Relaxed structures: KLaZr2O6

Biaxial strain was applied to KLaZr2O6 in the (001) plane. Positive strain is tensile. The atoms and the rest of the lattice relaxed, so that the only stress is the imposed one.

KLaZr2O6 (I-42m), +1.2% biaxial strain in the (001) plane, relaxed in r2SCAN (VASP):
{"group": "I-42m", "cell": {"a": 5.815, "c": 8.353}, "sites": [["K", "2b", 0, 0, 0.5], ["La", "2a", 0, 0, 0], ["O", "4c", 0, 0.5, 0], ["O", "8i", 0.1921, 0.1921, 0.2259], ["Zr", "4d", 0, 0.5, 0.25]]}

KLaZr2O6 (I-42m), +1.2% biaxial strain in the (001) plane, relaxed in PBEsol (VASP):
{"group": "I-42m", "cell": {"a": 5.779, "c": 8.328}, "sites": [["K", "2b", 0, 0, 0.5], ["La", "2a", 0, 0, 0], ["O", "4c", 0, 0.5, 0], ["O", "8i", 0.1905, 0.1905, 0.2249], ["Zr", "4d", 0, 0.5, 0.25]]}

KLaZr2O6 (I-42m), +2.4% biaxial strain in the (001) plane, relaxed in r2SCAN (VASP):
{"group": "I-42m", "cell": {"a": 5.884, "c": 8.296}, "sites": [["K", "2b", 0, 0, 0.5], ["La", "2a", 0, 0, 0], ["O", "4c", 0, 0.5, 0], ["O", "8i", 0.194, 0.194, 0.2259], ["Zr", "4d", 0, 0.5, 0.25]]}

KLaZr2O6 (I-42m), +2.4% biaxial strain in the (001) plane, relaxed in PBEsol (VASP):
{"group": "I-42m", "cell": {"a": 5.848, "c": 8.272}, "sites": [["K", "2b", 0, 0, 0.5], ["La", "2a", 0, 0, 0], ["O", "4c", 0, 0.5, 0], ["O", "8i", 0.1925, 0.1925, 0.225], ["Zr", "4d", 0, 0.5, 0.25]]}

KLaZr2O6 (I-42m), +2.4% biaxial strain in the (001) plane, other dimensions held, relaxed in r2SCAN (VASP):
{"group": "I-42m", "cell": {"a": 5.884, "c": 8.416}, "sites": [["K", "2b", 0, 0, 0.5], ["La", "2a", 0, 0, 0], ["O", "4c", 0, 0.5, 0], ["O", "8i", 0.1936, 0.1936, 0.225], ["Zr", "4d", 0, 0.5, 0.25]]}

KLaZr2O6 (I-42m), +2.4% biaxial strain in the (001) plane, other dimensions held, relaxed in PBEsol (VASP):
{"group": "I-42m", "cell": {"a": 5.848, "c": 8.391}, "sites": [["K", "2b", 0, 0, 0.5], ["La", "2a", 0, 0, 0], ["O", "4c", 0, 0.5, 0], ["O", "8i", 0.1921, 0.1921, 0.2239], ["Zr", "4d", 0, 0.5, 0.25]]}
